Relaxed structures: CrIr3

In CrIr3, a fraction x of the Cr atoms was replaced by Mn. Every composition used one cell of 8 atoms with 2 of these sites, and the atoms and the lattice relaxed.

CrIr3 (P63/mmc), spin-polarized, relaxed in r2SCAN (our DFT code):
{"group": "P6_3/mmc", "cell": {"a": 5.411, "c": 4.314}, "sites": [["Cr", "2d", "1/3", "2/3", 0.75], ["Ir", "6h", 0.168, 0.3359, 0.25]]}

CrIr3 (P63/mmc), spin-polarized, relaxed in r2SCAN+rVV10 (our DFT code):
{"group": "P6_3/mmc", "cell": {"a": 5.395, "c": 4.301}, "sites": [["Cr", "2d", "1/3", "2/3", 0.75], ["Ir", "6h", 0.168, 0.336, 0.25]]}

CrIr3 (P63/mmc), spin-polarized, relaxed in SCAN+rVV10 (VASP):
{"group": "P6_3/mmc", "cell": {"a": 5.324, "c": 4.237}, "sites": [["Cr", "2d", "1/3", "2/3", 0.75], ["Ir", "6h", 0.168, 0.3361, 0.25]]}

MnCrIr6 (P-6m2), spin-polarized, relaxed in PBEsol (our DFT code):
{"group": "P-6m2", "cell": {"a": 5.375, "c": 4.27}, "sites": [["Cr", "1c", "1/3", "2/3", 0], ["Ir", "3j", 0.3291, 0.1645, 0], ["Ir", "3k", 0.0049, 0.5024, 0.5], ["Mn", "1b", 0, 0, 0.5]]}

MnCrIr6 (P-6m2), spin-polarized, relaxed in r2SCAN+rVV10 (our DFT code):
{"group": "P-6m2", "cell": {"a": 5.404, "c": 4.308}, "sites": [["Cr", "1c", "1/3", "2/3", 0], ["Ir", "3j", 0.3307, 0.1654, 0], ["Ir", "3k", 0.004, 0.502, 0.5], ["Mn", "1b", 0, 0, 0.5]]}

MnCrIr6 (P-6m2), spin-polarized, relaxed in SCAN+rVV10 (VASP):
{"group": "P-6m2", "cell": {"a": 5.333, "c": 4.245}, "sites": [["Cr", "1c", "1/3", "2/3", 0], ["Ir", "3j", 0.3312, 0.1656, 0], ["Ir", "3k", 0.0044, 0.5022, 0.5], ["Mn", "1b", 0, 0, 0.5]]}

MnCrIr6 (P-6m2), spin-polarized, relaxed in HSE06 (our DFT code) (doubtful):
{"group": "P-6m2", "cell": {"a": 5.453, "c": 4.325}, "sites": [["Cr", "1c", "1/3", "2/3", 0], ["Ir", "3j", 0.3318, 0.1659, 0], ["Ir", "3k", 0.0028, 0.5014, 0.5], ["Mn", "1b", 0, 0, 0.5]]}

MnIr3 (P63/mmc), spin-polarized, not the ground state, relaxed in r2SCAN (our DFT code):
{"group": "P6_3/mmc", "cell": {"a": 5.451, "c": 4.326}, "sites": [["Ir", "6h", 0.1686, 0.3372, 0.25], ["Mn", "2d", "1/3", "2/3", 0.75]]}

MnIr3 (P63/mmc), spin-polarized, not the ground state, relaxed in r2SCAN+rVV10 (our DFT code):
{"group": "P6_3/mmc", "cell": {"a": 5.424, "c": 4.315}, "sites": [["Ir", "6h", 0.1685, 0.3371, 0.25], ["Mn", "2d", "1/3", "2/3", 0.75]]}

MnIr3 (P63/mmc), spin-polarized, not the ground state, relaxed in SCAN+rVV10 (VASP):
{"group": "P6_3/mmc", "cell": {"a": 5.341, "c": 4.257}, "sites": [["Ir", "6h", 0.1684, 0.3369, 0.25], ["Mn", "2d", "1/3", "2/3", 0.75]]}
